Relaxed structures: Pt4Ni5

Biaxial strain was applied to Pt4Ni5 in the (001) plane. Positive strain is tensile. The atoms and the rest of the lattice relaxed, so that the only stress is the imposed one.

Pt4Ni5 (I4/mmm), spin-polarized, relaxed in PBEsol (VASP):
{"group": "I4/mmm", "cell": {"a": 7.805, "c": 3.716}, "sites": [["Ni", "2a", 0, 0, 0], ["Ni", "8h", 0.1623, 0.1623, 0.5], ["Pt", "8i", 0, 0.3203, 0]]}

Pt4Ni5 (I4/mmm), -0.8% biaxial strain in the (001) plane, spin-polarized, relaxed in PBEsol (VASP):
{"group": "I4/mmm", "cell": {"a": 7.742, "c": 3.752}, "sites": [["Ni", "2a", 0, 0, 0], ["Ni", "8h", 0.1619, 0.1619, 0.5], ["Pt", "8i", 0, 0.3204, 0]]}

Pt4Ni5 (I4/mmm), +0.8% biaxial strain in the (001) plane, spin-polarized, relaxed in PBEsol (VASP):
{"group": "I4/mmm", "cell": {"a": 7.867, "c": 3.68}, "sites": [["Ni", "2a", 0, 0, 0], ["Ni", "8h", 0.1628, 0.1628, 0.5], ["Pt", "8i", 0, 0.3201, 0]]}

Pt4Ni5 (I4/mmm), +1.6% biaxial strain in the (001) plane, spin-polarized, relaxed in PBEsol (VASP):
{"group": "I4/mmm", "cell": {"a": 7.929, "c": 3.644}, "sites": [["Ni", "2a", 0, 0, 0], ["Ni", "8h", 0.1632, 0.1632, 0.5], ["Pt", "8i", 0, 0.32, 0]]}

Pt4Ni5 (I4/mmm), +1.6% biaxial strain in the (001) plane, other dimensions held, spin-polarized, relaxed in PBEsol (VASP):
{"group": "I4/mmm", "cell": {"a": 7.929, "c": 3.716}, "sites": [["Ni", "2a", 0, 0, 0], ["Ni", "8h", 0.163, 0.163, 0.5], ["Pt", "8i", 0, 0.3203, 0]]}
